Tetragonal CaMgSb2 from first principles

The starting structure is a calculated one from the Alexandria database (agm002344462).

How was it computed?
PBEsol: plane-wave DFT (our DFT code), gave the structure
PET-OMAD-S: machine-learned potential, relaxed for itself
r2SCAN: meta-GGA DFT (our DFT code), relaxed for itself

Computing times, on virtual CPUs of a shared AMD EPYC server
Method | k-points | One run
PBEsol (our DFT code) | 9×9×9 | 71 s on 1 CPU
r2SCAN (our DFT code) | 9×9×9 | 55 s on 1 CPU
HSE06 (VASP) | 8×8×8 | not given
PET-OMAD-S | n/a | under 1 s on 1 CPU
One run is the wall time to compute the 8-atom cell from scratch, at fixed geometry with those k-points, plus any analysis of its bands, orbitals and charges, which differs between methods. HSE06 (VASP) takes its exact exchange from every second k-point along each axis.

What does the calculation predict?
Property | PBEsol | PET-OMAD-S | r2SCAN
Formation energy (eV/atom) | −0.666 | −0.675 | −0.770
Volume per atom (Å³) | 26.68 | 26.65 | 27.88
Bulk modulus (GPa) | 40 | 37 | 40
Shear modulus (GPa) | 29 | 29 | 28
Debye temperature from elasticity (K) | 271 | 271 | 266
Highest TO phonon at Γ (cm⁻¹) | 280 | 281 | 289

It has no band gap in PBEsol. It has none in HSE06 either. The hybrid TPSSh in the program VASP has no result, as it ends with partly filled bands, in which exact exchange at long range can trap a run.

What is known of its stability?
At 0 K, PBEsol finds it unstable, with imaginary vibration at the zone centre (down to 58i cm⁻¹).

Where are the atoms?
The crystal is tetragonal (I4/mmm). Its primitive cell in POSCAR format:
CaMgSb2
1.0
-4.3695 0 0
0 0 -4.3695
2.1848 -11.1793 -2.1848
Mg Ca Sb
2 2 4
Direct
0.75 0.7453 0.5
0.25 0.2453 0.5
0.8906 0.1047 0.7811
0.1094 0.8858 0.2189
0 0.4953 0
0.5 0.9953 0
0.6661 0.3292 0.3321
0.3339 0.6614 0.6679

Ca has 8 Sb at 3.28 to 3.34 Å.